Relaxed structures: GaAl3O6

One point defect at a time was put into GaAl3O6: Ga-on-Al antisite (site 2 of 3); Ga vacancy. The perfect cell has 40 atoms. Its lattice was held, and the atoms relaxed.

A neutral Ga-on-Al antisite (site 2 of 3) in GaAl3O6 (R3), 40-atom cell, relaxed in PBE (VASP):
{"group": "R3", "cell": {"a": 9.744, "c": 13.245}, "sites": [["Al", "3a", 0, 0, 0.1508], ["Al", "3a", 0, 0, 0.647], ["Al", "9b", 0.002, 0.5013, 0.1509], ["Al", "9b", 0.1665, 0.3334, 0.1856], ["Al", "9b", 0.1673, 0.8314, 0.9806], ["Ga", "3a", 0, 0, 0.3583], ["Ga", "3a", 0, 0, 0.8575], ["Ga", "9b", 0.0003, 0.4995, 0.3591], ["O", "9b", 0.0116, 0.1753, 0.5799], ["O", "9b", 0.012, 0.6756, 0.5794], ["O", "9b", 0.0212, 0.8418, 0.0828], ["O", "9b", 0.0216, 0.342, 0.084], ["O", "9b", 0.1559, 0.0015, 0.247], ["O", "9b", 0.1576, 0.1474, 0.7477], ["O", "9b", 0.1576, 0.4804, 0.5819], ["O", "9b", 0.1594, 0.6802, 0.0831]]}
